Relaxed structures: ZnIn2Se4

In ZnIn2Se4, every In atom was replaced by Al, Ga or Tl. Each began in the structure of ZnIn2Se4, and the atoms and the lattice relaxed within its symmetry.

ZnIn2Se4 (P-42m), relaxed in r2SCAN (our DFT code):
{"group": "P-42m", "cell": {"a": 5.8, "c": 5.703}, "sites": [["In", "2f", 0, 0.5, 0.5], ["Se", "4n", 0.2609, 0.2609, 0.7817], ["Zn", "1a", 0, 0, 0]]}

ZnAl2Se4 (P-42m), relaxed in r2SCAN (our DFT code):
{"group": "P-42m", "cell": {"a": 5.449, "c": 5.638}, "sites": [["Al", "2f", 0, 0.5, 0.5], ["Se", "4n", 0.2646, 0.2646, 0.7561], ["Zn", "1a", 0, 0, 0]]}

ZnAl2Se4 (P-42m), relaxed in PBEsol (our DFT code):
{"group": "P-42m", "cell": {"a": 5.412, "c": 5.579}, "sites": [["Al", "2f", 0, 0.5, 0.5], ["Se", "4n", 0.2685, 0.2685, 0.7622], ["Zn", "1a", 0, 0, 0]]}

ZnAl2Se4 (P-42m), relaxed in HSE06 (VASP):
{"group": "P-42m", "cell": {"a": 5.442, "c": 5.673}, "sites": [["Al", "2f", 0, 0.5, 0.5], ["Se", "4n", 0.2651, 0.2651, 0.7539], ["Zn", "1a", 0, 0, 0]]}

ZnGa2Se4 (P-42m), relaxed in r2SCAN (our DFT code):
{"group": "P-42m", "cell": {"a": 5.463, "c": 5.629}, "sites": [["Ga", "2f", 0, 0.5, 0.5], ["Se", "4n", 0.266, 0.266, 0.7609], ["Zn", "1a", 0, 0, 0]]}

ZnTl2Se4 (P-42m), relaxed in PBEsol (our DFT code):
{"group": "P-42m", "cell": {"a": 5.862, "c": 5.613}, "sites": [["Se", "4n", 0.2641, 0.2641, 0.7999], ["Tl", "2f", 0, 0.5, 0.5], ["Zn", "1a", 0, 0, 0]]}

ZnTl2Se4 (P-42m), relaxed in HSE06 (VASP):
{"group": "P-42m", "cell": {"a": 5.919, "c": 5.721}, "sites": [["Se", "4n", 0.2597, 0.2597, 0.7884], ["Tl", "2f", 0, 0.5, 0.5], ["Zn", "1a", 0, 0, 0]]}

ZnGa2Se4 (P-42m), held on the lattice of ZnIn2Se4, relaxed in r2SCAN (our DFT code):
{"group": "P-42m", "cell": {"a": 5.8, "c": 5.704}, "sites": [["Ga", "2f", 0, 0.5, 0.5], ["Se", "4n", 0.2565, 0.2565, 0.7523], ["Zn", "1a", 0, 0, 0]]}

ZnGa2Se4 (P-42m), held on the lattice of ZnIn2Se4, relaxed in PBEsol (our DFT code):
{"group": "P-42m", "cell": {"a": 5.743, "c": 5.63}, "sites": [["Ga", "2f", 0, 0.5, 0.5], ["Se", "4n", 0.2598, 0.2598, 0.758], ["Zn", "1a", 0, 0, 0]]}

ZnGa2Se4 (P-42m), held on the lattice of ZnIn2Se4, relaxed in HSE06 (VASP):
{"group": "P-42m", "cell": {"a": 5.806, "c": 5.732}, "sites": [["Ga", "2f", 0, 0.5, 0.5], ["Se", "4n", 0.2563, 0.2563, 0.7497], ["Zn", "1a", 0, 0, 0]]}
